Relaxed structures: Ga3Al2P3Sb2

In Ga3Al2P3Sb2, one P atom in 9 (site 2 of 2) was replaced by S, Ge or As. All runs used one cell of 30 atoms, in which the atoms and the lattice relaxed.

Ga3Al2P3Sb2 (Cm), relaxed in r2SCAN:
{"group": "Cm", "cell": {"a": 6.991, "b": 20.345, "c": 4.051, "beta": 125.4}, "sites": [["Al", "4b", 0.02, 0.0903, 0.02], ["Ga", "2a", 0.0173, 0.5, 0.0172], ["Ga", "4b", 0.4693, 0.1895, 0.9694], ["P", "2a", 0.2534, 0.5, 0.7533], ["P", "4b", 0.2503, 0.0908, 0.7502], ["Sb", "4b", 0.2501, 0.3035, 0.7501]]}

Ga3Al2P3Sb2 (Cm), relaxed in PBEsol:
{"group": "Cm", "cell": {"a": 6.97, "b": 20.283, "c": 4.04, "beta": 125.4}, "sites": [["Al", "4b", 0.4798, 0.4098, 0.9798], ["Ga", "2a", 0.4818, 0, 0.982], ["Ga", "4b", 0.0312, 0.3108, 0.0311], ["P", "2a", 0.2477, 0, 0.2478], ["P", "4b", 0.2497, 0.4096, 0.2498], ["Sb", "4b", 0.2495, 0.1967, 0.2494]]}

Ga3Al2P3Sb2 (started in Cm), relaxed in HSE06:
{"group": "Imm2", "cell": {"a": 4.053, "b": 20.356, "c": 5.703}, "sites": [["Al", "4d", 0, 0.4096, 0.9802], ["Ga", "2a", 0, 0, 0.9825], ["Ga", "4d", 0, 0.1896, 0.0307], ["P", "2b", 0, 0.5, 0.2461], ["P", "4d", 0, 0.0908, 0.2501], ["Sb", "4d", 0, 0.3036, 0.2496]]}

S substituting for P (site 2 of 2) in Ga3Al2P3Sb2 (Cm), 1 in 9, relaxed in r2SCAN:
30
Lattice="-4.116 0 -5.6555 -8.2252 0 5.6508 -2.058 10.1359 -2.8278" pbc="T T T"
Ga -4.127 6.292 -5.496
P -4.153 0 -4.262
Sb -8.22 3.985 -4.236
Sb -4.124 3.978 -4.242
P -8.229 8.312 -4.22
P -4.118 8.292 -4.24
Al -10.29 8.315 -2.976
Ga -6.168 0 -2.94
Ga -2.204 0 -2.915
Al -6.165 8.309 -2.95
Ga -6.172 3.83 -2.65
Ga -2.069 3.844 -2.668
Ga -10.272 3.855 -2.661
P -10.281 1.844 -1.4
P -6.171 1.824 -1.393
P -2.06 1.844 -1.412
Sb -10.281 6.179 -1.399
Sb -6.162 6.151 -1.408
Sb -2.066 6.158 -1.414
Al -12.347 1.825 -0.134
Al -8.232 1.821 -0.148
Al -4.107 1.827 -0.122
Ga -8.214 6.28 0.167
Ga -4.114 6.306 0.178
S -8.261 0 1.364
P -4.06 0 1.4
Sb -8.223 3.957 1.428
P -8.223 8.292 1.428
Ga -6.021 0 2.737
Al -10.289 8.311 2.694

S substituting for P (site 2 of 2) in Ga3Al2P3Sb2 (Cm), 1 in 9, relaxed in PBEsol:
30
Lattice="-4.0994 0 -5.6445 -8.1973 0 5.6436 -2.0497 10.1031 -2.8222" pbc="T T T"
Ga -4.107 6.275 -5.482
P -4.136 0 -4.247
Sb -8.192 3.971 -4.231
Sb -4.107 3.966 -4.233
P -8.199 8.292 -4.217
P -4.099 8.269 -4.23
Al -10.248 8.293 -2.97
Al -6.144 8.286 -2.951
Ga -6.149 0 -2.939
Ga -2.186 0 -2.905
Ga -2.057 3.828 -2.66
Ga -10.234 3.839 -2.648
Ga -6.152 3.814 -2.643
P -10.247 1.83 -1.395
P -6.149 1.811 -1.395
P -2.05 1.834 -1.408
Sb -6.142 6.132 -1.409
Sb -2.057 6.137 -1.411
Sb -10.241 6.158 -1.396
Al -12.301 1.818 -0.13
Al -8.198 1.81 -0.148
Al -4.094 1.817 -0.129
Ga -8.184 6.264 0.175
Ga -4.102 6.289 0.179
S -8.212 0 1.384
P -4.056 0 1.399
Sb -8.191 3.945 1.426
P -8.197 8.273 1.428
Ga -6.018 0 2.734
Al -10.252 8.286 2.692

S substituting for P (site 2 of 2) in Ga3Al2P3Sb2 (Cm), 1 in 9, relaxed in HSE06:
30
Lattice="-4.1313 0 -5.6324 -8.2491 0 5.6228 -2.0656 10.137 -2.8162" pbc="T T T"
Ga -4.144 6.292 -5.474
P -4.172 0 -4.246
Sb -8.248 3.977 -4.229
Sb -4.141 3.971 -4.229
P -8.26 8.319 -4.198
P -4.131 8.298 -4.222
Al -10.325 8.322 -2.96
Ga -6.187 0 -2.932
Ga -2.218 0 -2.912
Al -6.185 8.319 -2.948
Ga -2.079 3.845 -2.658
Ga -10.302 3.852 -2.652
Ga -6.198 3.829 -2.641
P -10.314 1.836 -1.391
P -6.194 1.818 -1.382
P -2.066 1.839 -1.406
Sb -10.313 6.182 -1.397
Sb -6.182 6.16 -1.413
Sb -2.075 6.166 -1.412
Al -12.389 1.822 -0.143
Al -8.259 1.815 -0.144
Al -4.12 1.818 -0.132
Ga -8.237 6.285 0.164
Ga -4.132 6.308 0.176
S -8.272 0 1.375
P -4.068 0 1.392
Sb -8.247 3.955 1.419
P -8.248 8.301 1.425
Ga -6.027 0 2.719
Al -10.323 8.315 2.673

Ge substituting for P (site 2 of 2) in Ga3Al2P3Sb2 (Cm), 1 in 9, relaxed in r2SCAN:
30
Lattice="-4.051 0 -5.7645 -8.0768 0 5.7469 -2.0255 10.1646 -2.8823" pbc="T T T"
Ga -4.053 6.331 -5.572
P -8.068 8.307 -4.357
P -4.055 0 -4.334
Sb -8.096 4.003 -4.321
Sb -4.033 4.004 -4.345
P -4.066 8.316 -4.299
Al -10.106 8.319 -3.062
Ga -6.06 0 -3.008
Al -6.078 8.333 -2.982
Ga -10.141 3.847 -2.705
Ga -2.028 3.833 -2.689
Ga -6.056 3.863 -2.708
P -10.103 1.861 -1.453
P -6.042 1.858 -1.474
Sb -10.111 6.171 -1.475
Sb -2.008 6.161 -1.462
P -2.04 1.849 -1.417
Sb -6.071 6.162 -1.439
Al -8.081 1.846 -0.18
Al -12.128 1.824 -0.132
Al -4.052 1.831 -0.099
Ga -8.116 6.318 0.177
Ga -4.031 6.301 0.174
Ge -8.079 0 1.432
P -4.026 0 1.436
Sb -8.085 3.994 1.407
P -8.078 8.304 1.429
Ga -10.11 0 2.774
Ga -6.062 0 2.772
Al -10.103 8.341 2.75

Ge substituting for P (site 2 of 2) in Ga3Al2P3Sb2 (Cm), 1 in 9, relaxed in PBEsol:
30
Lattice="-4.0404 0 -5.7455 -8.0563 0 5.7284 -2.0202 10.1334 -2.8728" pbc="T T T"
Ga -4.042 6.32 -5.554
P -4.045 0 -4.313
Sb -8.077 3.994 -4.305
Sb -4.022 3.996 -4.337
P -8.045 8.287 -4.344
P -4.057 8.298 -4.284
Al -10.077 8.295 -3.053
Ga -6.043 0 -3
Al -6.063 8.308 -2.969
Ga -10.118 3.83 -2.693
Ga -6.037 3.848 -2.699
Ga -2.022 3.813 -2.681
P -6.024 1.846 -1.471
Sb -10.086 6.15 -1.475
Sb -2.002 6.137 -1.464
P -10.077 1.848 -1.448
P -2.037 1.835 -1.411
Sb -6.057 6.139 -1.432
Al -8.057 1.838 -0.181
Al -12.097 1.816 -0.133
Al -4.043 1.826 -0.096
Ga -8.098 6.303 0.18
Ga -4.017 6.286 0.174
Ge -8.059 0 1.436
P -4.016 0 1.44
Sb -8.066 3.984 1.398
P -8.057 8.286 1.425
Al -10.077 8.318 2.74
Ga -10.091 0 2.765
Ga -6.039 0 2.763

Ge substituting for P (site 2 of 2) in Ga3Al2P3Sb2 (Cm), 1 in 9, relaxed in HSE06:
30
Lattice="-4.0125 0 -5.7911 -8.0253 0 5.791 -2.0063 10.2022 -2.8955" pbc="T T T"
Ga -8.011 6.328 -5.596
Ga -4.003 6.361 -5.578
P -4.021 0 -4.358
Sb -3.995 4.02 -4.377
P -8.005 8.341 -4.375
Sb -8.04 4.014 -4.349
P -4.032 8.355 -4.316
Al -10.024 8.352 -3.052
Ga -6.012 0 -3.02
Al -6.029 8.369 -2.99
Ga -1.996 3.841 -2.682
Ga -10.065 3.852 -2.679
Ga -6.004 3.874 -2.701
P -5.999 1.861 -1.48
Sb -10.035 6.186 -1.491
Sb -6.034 6.188 -1.453
Sb -1.989 6.183 -1.482
P -2.026 1.848 -1.42
P -10.027 1.858 -1.446
Al -8.017 1.851 -0.157
Al -12.034 1.824 -0.112
Al -4.023 1.834 -0.094
Ga -8.059 6.35 0.217
Ge -8.022 0 1.434
P -4.002 0 1.44
Sb -8.028 4.016 1.405
P -8.021 8.344 1.449
Ga -10.03 0 2.802
Ga -6.024 0 2.796
Al -10.028 8.378 2.784

As substituting for P (site 2 of 2) in Ga3Al2P3Sb2 (Cm), 1 in 9, relaxed in r2SCAN:
30
Lattice="-4.0614 0 -5.7171 -8.1209 0 5.7158 -2.0307 10.1906 -2.8585" pbc="T T T"
Ga -4.063 6.332 -5.547
P -4.072 0 -4.307
Sb -8.125 4.01 -4.283
Sb -4.058 4.011 -4.294
P -8.112 8.331 -4.302
P -4.071 8.332 -4.275
Ga -6.091 0 -2.96
Al -10.145 8.297 -3.007
Al -6.097 8.341 -2.963
Ga -2.079 0 -2.921
Ga -10.158 3.861 -2.688
Ga -6.085 3.868 -2.694
Ga -2.032 3.858 -2.689
P -10.152 1.862 -1.429
P -6.081 1.859 -1.444
P -2.04 1.859 -1.417
Sb -10.153 6.17 -1.43
Sb -6.094 6.18 -1.424
Sb -2.027 6.18 -1.436
Al -12.183 1.843 -0.113
Al -4.066 1.85 -0.105
Al -8.115 1.894 -0.149
Ga -8.128 6.329 0.17
Ga -4.054 6.322 0.164
As -8.12 0 1.413
P -4.05 0 1.411
Sb -8.122 4.02 1.429
P -8.121 8.328 1.429
Al -10.153 8.348 2.745
Ga -6.042 0 2.792

As substituting for P (site 2 of 2) in Ga3Al2P3Sb2 (Cm), 1 in 9, relaxed in PBEsol:
30
Lattice="-4.0512 0 -5.6999 -8.1 0 5.6982 -2.0256 10.1607 -2.85" pbc="T T T"
Ga -4.053 6.322 -5.529
P -4.063 0 -4.289
Sb -8.105 4.003 -4.271
Sb -4.048 4.004 -4.286
P -8.09 8.313 -4.291
P -4.061 8.313 -4.261
Ga -6.075 0 -2.957
Al -10.119 8.271 -3.002
Al -6.082 8.317 -2.954
Ga -2.076 0 -2.915
Ga -10.134 3.843 -2.677
Ga -2.028 3.839 -2.679
Ga -6.069 3.851 -2.685
P -6.064 1.847 -1.441
P -2.036 1.847 -1.411
P -10.126 1.85 -1.424
Sb -10.128 6.148 -1.428
Sb -6.079 6.158 -1.421
Sb -2.022 6.157 -1.436
Al -8.093 1.889 -0.152
Al -12.152 1.836 -0.114
Al -4.056 1.844 -0.104
Ga -8.108 6.317 0.173
Ga -4.043 6.31 0.165
As -8.099 0 1.413
P -4.039 0 1.412
Sb -8.102 4.013 1.422
P -8.101 8.31 1.426
Al -10.127 8.325 2.736
Ga -6.024 0 2.78

As substituting for P (site 2 of 2) in Ga3Al2P3Sb2 (Cm), 1 in 9, relaxed in HSE06:
30
Lattice="-4.0637 0 -5.7211 -8.1266 0 5.7206 -2.0318 10.197 -2.8606" pbc="T T T"
Ga -4.065 6.336 -5.552
P -4.075 0 -4.313
Sb -8.129 4.011 -4.287
Sb -4.06 4.011 -4.3
P -8.117 8.336 -4.303
P -4.073 8.337 -4.275
Ga -6.096 0 -2.963
Al -10.152 8.3 -3.008
Al -6.101 8.345 -2.963
Ga -2.081 0 -2.923
Ga -10.165 3.864 -2.69
Ga -6.088 3.872 -2.696
Ga -2.033 3.861 -2.691
P -10.158 1.863 -1.427
P -6.085 1.861 -1.442
P -2.042 1.86 -1.415
Sb -10.159 6.176 -1.433
Sb -6.098 6.186 -1.427
Sb -2.028 6.186 -1.439
Al -12.192 1.845 -0.111
Al -8.12 1.897 -0.148
Al -4.069 1.852 -0.103
Ga -8.133 6.333 0.17
Ga -4.056 6.325 0.164
As -8.126 0 1.413
P -4.053 0 1.409
Sb -8.128 4.021 1.428
P -8.127 8.334 1.434
Al -10.16 8.352 2.75
Ga -6.046 0 2.794
